Sr2CdGeN (P21/m)

This crystal was modelled from Sr2ZnGeN (P21/m) by replacing Zn by Cd.

How was it computed?
PBEsol: plane-wave DFT, gave the structure
HSE06: hybrid DFT, relaxed for itself
PET-OMat-S: machine-learned potential, relaxed for itself
r2SCAN: meta-GGA DFT, relaxed for itself

Computing times, on virtual CPUs of a shared AMD EPYC server
Method | k-points | One run
PBEsol | 5×8×4 | 57 s on 1 CPU
r2SCAN | 5×8×4 | 72 s on 1 CPU
HSE06 | 5×8×4 | 44 s on 8 CPUs
HSE12s | 5×8×4 | 68 s on 8 CPUs
PET-OMat-S | n/a | under 1 s on 1 CPU
One run is the wall time to compute the 10-atom cell from scratch, at fixed geometry with those k-points, plus any analysis of its bands, orbitals and charges, which differs between methods.

HSE06 tends to make a metal's bands too wide and its moments too large, so a GGA is often nearer to measurement. The density of states is a broadened average over interpolated bands, and can be 20% or more from the value at the Fermi level itself.

What does the calculation predict?
Formation energy (eV/atom): PBEsol gives −0.488, HSE06 gives −0.412, PET-OMat-S gives −0.455, r2SCAN gives −0.551
Volume per atom (Å³): PBEsol gives 24.23, HSE06 gives 25.15, PET-OMat-S gives 25.70, r2SCAN gives 24.99
Bulk modulus (GPa): PBEsol gives 48, HSE06 gives 47, PET-OMat-S gives 42, r2SCAN gives 48
Density of states at E_F (states/eV per atom): PBEsol gives 0.45, HSE06 gives 0.36, r2SCAN gives 0.45
Shear modulus (GPa): PBEsol gives 26, HSE06 gives 28, PET-OMat-S gives 22, r2SCAN gives 28
Debye temperature from elasticity (K): PBEsol gives 256, HSE06 gives 270, PET-OMat-S gives 241, r2SCAN gives 267
Highest phonon at Γ (cm⁻¹): PBEsol gives 474, HSE06 gives 481, PET-OMat-S gives 460, r2SCAN gives 482

It has no band gap in PBEsol. It has none in HSE06 or HSE12s either.

What is known of its stability?
At 0 K, PBEsol finds no imaginary vibration at the zone centre.

Where are the atoms?
The crystal is monoclinic, P21/m (No. 11), with a = 7.527 Å, b = 3.787 Å, c = 8.948 Å, β = 108.2°. Its sites are N 2e (0.164, 1/4, 0.166); Cd 2e (0.466, 1/4, 0.251); Ge 2e (0.278, 1/4, 0.689); Sr 2e (0.171, 3/4, 0.366), 2e (0.816, 1/4, 0.033).